Relaxed structures: La3NbO7

In La3NbO7, a fraction x of the La atoms was replaced by Y. Every composition used one cell of 22 atoms with 6 of these sites, and the atoms and the lattice relaxed.

La2YNbO7 (Ama2), relaxed in PBE (VASP):
{"group": "Ama2", "cell": {"a": 7.747, "b": 7.56, "c": 10.895}, "sites": [["La", "4a", 0, 0, 0.9961], ["La", "4b", 0.25, 0.2038, 0.2726], ["Nb", "4a", 0, 0, 0.505], ["O", "4b", 0.25, 0.0647, 0.5033], ["O", "4b", 0.25, 0.4741, 0.6281], ["O", "4b", 0.25, 0.4851, 0.3568], ["O", "8c", 0.0198, 0.3082, 0.1293], ["O", "8c", 0.0431, 0.317, 0.8744], ["Y", "4b", 0.25, 0.2181, 0.7307]]}

LaY2NbO7 (Cmcm), relaxed in PBE (VASP):
{"group": "Cmcm", "cell": {"a": 10.685, "b": 7.479, "c": 7.631}, "sites": [["La", "4a", 0, 0, 0], ["Nb", "4b", 0, 0.5, 0], ["O", "4c", 0, 0.4269, 0.25], ["O", "8g", 0.1408, 0.0198, 0.25], ["O", "16h", 0.1298, 0.3109, 0.5332], ["Y", "8g", 0.2308, 0.2842, 0.25]]}

LaY5Nb2O14 (C2/m), unstable to distortion according to a learned potential, relaxed in PBE (VASP):
{"group": "C2/m", "cell": {"a": 7.423, "b": 10.627, "c": 7.565, "beta": 90.07}, "sites": [["La", "2a", 0, 0, 0], ["Nb", "2b", 0, 0.5, 0], ["Nb", "2d", 0, 0.5, 0.5], ["O", "4i", 0.0762, 0.5, 0.2498], ["O", "8j", 0.0203, 0.1365, 0.7384], ["O", "8j", 0.1902, 0.3696, 0.9655], ["O", "8j", 0.1905, 0.371, 0.5346], ["Y", "2c", 0, 0, 0.5], ["Y", "8j", 0.2145, 0.2699, 0.2538]]}
